Relaxed structures: TaVO5

In TaVO5, every O atom was replaced by S or Se. Each began in the structure of TaVO5, and the atoms and the lattice relaxed within its symmetry.

TaVO5 (Pmm2), relaxed in PBE (Quantum ESPRESSO):
{"group": "Pmm2", "cell": {"a": 3.743, "b": 12.495, "c": 3.982}, "sites": [["O", "1a", 0, 0, 0.001], ["O", "1d", 0.5, 0.5, 0.9843], ["O", "2g", 0, 0.1405, 0.4925], ["O", "2g", 0, 0.302, 0.9946], ["O", "2h", 0.5, 0.171, 0.0069], ["O", "2h", 0.5, 0.3469, 0.4796], ["Ta", "2h", 0.5, 0.3469, 0.9424], ["V", "2g", 0, 0.1398, 0.0913]]}

TaVS5 (Pmm2), relaxed in PBE (Quantum ESPRESSO):
{"group": "Pmm2", "cell": {"a": 4.457, "b": 14.226, "c": 6.684}, "sites": [["S", "1a", 0, 0, 0.9587], ["S", "1d", 0.5, 0.5, 0.0469], ["S", "2g", 0, 0.1255, 0.3893], ["S", "2g", 0, 0.3147, 0.0402], ["S", "2h", 0.5, 0.1739, 0.9863], ["S", "2h", 0.5, 0.3548, 0.5838], ["Ta", "2h", 0.5, 0.3471, 0.9057], ["V", "2g", 0, 0.1446, 0.0919]]}

TaVS5 (Pmm2), relaxed in PBEsol (VASP) (doubtful: it relaxed to a cell whose proportions differ from the given one's by over 8%):
{"group": "Pmm2", "cell": {"a": 4.412, "b": 14.103, "c": 5.836}, "sites": [["S", "1a", 0, 0, 0.9703], ["S", "1d", 0.5, 0.5, 0.0291], ["S", "2g", 0, 0.1356, 0.4532], ["S", "2g", 0, 0.3146, 0.0411], ["S", "2h", 0.5, 0.1728, 0.9905], ["S", "2h", 0.5, 0.3449, 0.5178], ["Ta", "2h", 0.5, 0.3444, 0.8862], ["V", "2g", 0, 0.146, 0.1115]]}

TaVS5 (Pmm2), relaxed in r2SCAN (VASP) (doubtful: it relaxed to a cell whose proportions differ from the given one's by over 8%):
{"group": "Pmm2", "cell": {"a": 4.434, "b": 14.168, "c": 6.117}, "sites": [["S", "1a", 0, 0, 0.9636], ["S", "1d", 0.5, 0.5, 0.039], ["S", "2g", 0, 0.1316, 0.4302], ["S", "2g", 0, 0.3148, 0.0421], ["S", "2h", 0.5, 0.1729, 0.9844], ["S", "2h", 0.5, 0.3507, 0.5434], ["Ta", "2h", 0.5, 0.3458, 0.8935], ["V", "2g", 0, 0.1453, 0.1051]]}
